Relaxed structures: Mn2CoPd9

The Mn and Co atoms of Mn2CoPd9 were arranged in different patterns on the sites that they share. All patterns used one cell of 24 atoms with 6 of these sites, and the atoms and the lattice relaxed.

Mn2CoPd9 (I4/mmm), I4/mmm order with 56% unlike pairs, spin-polarized, relaxed in PBEsol (VASP):
{"group": "I4/mmm", "cell": {"a": 5.416, "c": 23.099}, "sites": [["Co", "4e", 0, 0, 0.4159], ["Mn", "4e", 0, 0, 0.0828], ["Mn", "4e", 0, 0, 0.2496], ["Pd", "4d", 0, 0.5, 0.25], ["Pd", "8g", 0, 0.5, 0.0829], ["Pd", "8h", 0.2468, 0.2468, 0.5], ["Pd", "16m", 0.2484, 0.2484, 0.3344]]}
